Relaxed structures: HfWS2Se2

Hydrostatic pressure was applied to HfWS2Se2. The atoms and the lattice relaxed at each pressure.

HfWS2Se2 (P3m1), relaxed in PBE+D3(BJ) (GPAW):
{"group": "P3m1", "cell": {"a": 3.386, "c": 24.818}, "sites": [["Hf", "1a", 0, 0, 0.1259], ["Hf", "1c", "2/3", "1/3", 0.3805], ["S", "1a", 0, 0, 0.4441], ["S", "1a", 0, 0, 0.9345], ["S", "1c", "2/3", "1/3", 0.1889], ["S", "1c", "2/3", "1/3", 0.6889], ["Se", "1a", 0, 0, 0.3089], ["Se", "1a", 0, 0, 0.8081], ["Se", "1c", "2/3", "1/3", 0.0539], ["Se", "1c", "2/3", "1/3", 0.5623], ["W", "1a", 0, 0, 0.6293], ["W", "1c", "2/3", "1/3", 0.875]]}

HfWS2Se2 (P3m1), at 0.5 GPa, relaxed in PBE+D3(BJ) (GPAW):
{"group": "P3m1", "cell": {"a": 3.379, "c": 24.634}, "sites": [["Hf", "1a", 0, 0, 0.126], ["Hf", "1c", "2/3", "1/3", 0.3804], ["S", "1a", 0, 0, 0.4444], ["S", "1a", 0, 0, 0.9351], ["S", "1c", "2/3", "1/3", 0.1895], ["S", "1c", "2/3", "1/3", 0.6893], ["Se", "1a", 0, 0, 0.3082], ["Se", "1a", 0, 0, 0.8076], ["Se", "1c", "2/3", "1/3", 0.0534], ["Se", "1c", "2/3", "1/3", 0.5617], ["W", "1a", 0, 0, 0.6292], ["W", "1c", "2/3", "1/3", 0.8751]]}

HfWS2Se2 (P3m1), at 1 GPa, relaxed in PBE+D3(BJ) (GPAW):
{"group": "P3m1", "cell": {"a": 3.373, "c": 24.474}, "sites": [["Hf", "1a", 0, 0, 0.1261], ["Hf", "1c", "2/3", "1/3", 0.3802], ["S", "1a", 0, 0, 0.4447], ["S", "1a", 0, 0, 0.9356], ["S", "1c", "2/3", "1/3", 0.19], ["S", "1c", "2/3", "1/3", 0.6897], ["Se", "1a", 0, 0, 0.3076], ["Se", "1a", 0, 0, 0.8073], ["Se", "1c", "2/3", "1/3", 0.0531], ["Se", "1c", "2/3", "1/3", 0.5612], ["W", "1a", 0, 0, 0.6292], ["W", "1c", "2/3", "1/3", 0.8753]]}

HfWS2Se2 (P3m1), at 2 GPa, relaxed in PBE+D3(BJ) (GPAW):
{"group": "P3m1", "cell": {"a": 3.361, "c": 24.203}, "sites": [["Hf", "1a", 0, 0, 0.1261], ["Hf", "1c", "2/3", "1/3", 0.3801], ["S", "1a", 0, 0, 0.4454], ["S", "1a", 0, 0, 0.9364], ["S", "1c", "2/3", "1/3", 0.1908], ["S", "1c", "2/3", "1/3", 0.6904], ["Se", "1a", 0, 0, 0.3067], ["Se", "1a", 0, 0, 0.8066], ["Se", "1c", "2/3", "1/3", 0.0523], ["Se", "1c", "2/3", "1/3", 0.5605], ["W", "1a", 0, 0, 0.6293], ["W", "1c", "2/3", "1/3", 0.8753]]}
